Computed properties of Fe3Mn2Ni (P4/mmm)

This crystal was built from Fe3Co2Ni (P4/mmm; itself made from CoFe by substitution) by replacing Co by Mn.

How was it computed?
PBEsol: plane-wave DFT (VASP), gave the structure

Computing times, on virtual CPUs of a shared Intel Xeon server
Method | k-points | One run
PBEsol (VASP) | 14×14×5 | 4.2 min on 2 CPUs
One run is the wall time to compute the 6-atom cell from scratch, at fixed geometry with those k-points, plus any analysis of its bands, orbitals and charges, which differs between methods.

The formation energy's elemental references include antiferromagnetic fcc Mn. The density of states is a broadened average over interpolated bands, and can be 20% or more from the value at the Fermi level itself. The spins were started parallel, and another order may lie lower.

What does the calculation predict?
Method | Formation energy (eV/atom) | Spin moment per atom (μB) | Volume per atom (Å³) | Density of states at E_F (states/eV per atom)
PBEsol | 0.118 | 1.50 | 10.75 | 1.48

It has no band gap in PBEsol, and the states at the Fermi level are mainly Fe d and Mn d. The machine-learned potential SevenNet-0 has no result, as it relaxes the parent to another structure.

What is known of its stability?
In PBEsol it is unstable against its elements.

Where are the atoms?
The crystal is tetragonal (P4/mmm). Its primitive cell in fractional coordinates:
a, b, c = 2.777, 2.777, 8.364 Å; α, β, γ = 90°, 90°, 90°
Fe 0 0 0.8283
Fe 0 0 0.1717
Fe 0 0 0.5
Mn 0.5 0.5 0.3339
Mn 0.5 0.5 0.6661
Ni 0.5 0.5 0